Relaxed structures: RuAl

In RuAl, one Ru atom in 16 was replaced by Ti or V. All runs used one cell of 32 atoms, in which the atoms and the lattice relaxed.

Ti substituting for Ru in RuAl (Pm-3m), 1 in 16, relaxed in r2SCAN:
{"group": "Fm-3m", "cell": {"a": 11.975}, "sites": [["Al", "32f", 0.124, 0.124, 0.376], ["Al", "32f", 0.1308, 0.1308, 0.1308], ["Ru", "4b", 0, 0, 0.5], ["Ru", "8c", 0.25, 0.25, 0.25], ["Ru", "24d", 0, 0.25, 0.25], ["Ru", "24e", 0, 0, 0.2403], ["Ti", "4a", 0, 0, 0]]}

Ti substituting for Ru in RuAl (Pm-3m), 1 in 16, relaxed in PBEsol:
{"group": "Fm-3m", "cell": {"a": 11.947}, "sites": [["Al", "32f", 0.1239, 0.1239, 0.3761], ["Al", "32f", 0.1303, 0.1303, 0.1303], ["Ru", "4b", 0, 0, 0.5], ["Ru", "8c", 0.25, 0.25, 0.25], ["Ru", "24d", 0, 0.25, 0.25], ["Ru", "24e", 0, 0, 0.2407], ["Ti", "4a", 0, 0, 0]]}

V substituting for Ru in RuAl (Pm-3m), 1 in 16, relaxed in r2SCAN (doubtful: the result may have an error that comes from the set-up or the analysis):
32
Lattice="5.9795 0.0018 5.9732 -0.0032 5.9783 5.9783 -5.9827 0.005 5.9765" pbc="T T T"
Ru -0.019 0.018 2.782
Ru -0.004 2.985 2.991
Al -1.499 1.486 4.49
Al 1.471 1.475 4.496
Ru -3.075 0.013 5.99
Ru 3.118 0.015 5.993
Ru -0.016 3.037 5.988
V 5.905 0.151 6.129
Al -1.513 1.503 7.48
Al 1.483 1.496 7.473
Al -1.568 4.385 7.512
Al 1.534 4.418 7.482
Al -4.366 1.579 7.556
Al 4.33 1.614 7.591
Ru -0.016 0.011 9.014
Ru -3.019 3.033 9.01
Ru -0.006 3.004 8.982
Ru 2.954 3.035 9.012
Ru -2.999 5.96 8.973
Ru 2.965 5.958 8.978
Al -1.568 1.535 10.363
Al 1.534 1.504 10.396
Al 4.482 4.462 10.439
Al -4.517 4.493 10.47
Al -1.48 4.506 10.483
Al 1.447 4.515 10.492
Ru -2.999 2.995 11.937
Ru 2.965 3 11.936
Ru -0.022 2.783 11.974
Ru -0.015 5.978 11.956
Al -1.503 4.491 13.441
Al 1.467 4.497 13.431

V substituting for Ru in RuAl (Pm-3m), 1 in 16, relaxed in PBEsol (doubtful: the result may have an error that comes from the set-up or the analysis):
32
Lattice="5.9637 0.0023 5.9603 -0.0038 5.9664 5.9664 -5.9675 0.006 5.9641" pbc="T T T"
Ru -0.019 0.019 2.776
Ru -0.002 2.979 2.985
Al -1.496 1.483 4.477
Al 1.467 1.469 4.485
Ru -3.053 0.012 5.976
Ru -0.014 0.005 5.969
Ru 3.106 0.016 5.98
Ru -0.016 3.016 5.974
V 5.881 0.166 6.13
Al -1.513 1.504 7.468
Al 1.482 1.495 7.459
Al -4.353 1.572 7.536
Al -1.558 4.378 7.488
Al 1.523 4.415 7.454
Al 4.316 1.611 7.575
Ru -0.016 0.01 8.98
Ru -3.014 3.032 8.996
Ru -0.004 3 8.964
Ru 2.942 3.034 8.998
Ru -2.992 5.943 8.955
Ru 2.956 5.941 8.96
Al -1.558 1.524 10.342
Al 1.523 1.49 10.379
Al 4.482 4.462 10.426
Al -4.517 4.496 10.46
Al -1.472 4.498 10.462
Al 1.438 4.51 10.474
Ru -0.023 2.778 11.949
Ru -2.992 2.991 11.907
Ru 2.956 2.995 11.905
Al -1.5 4.48 13.413
Al 1.464 4.487 13.399
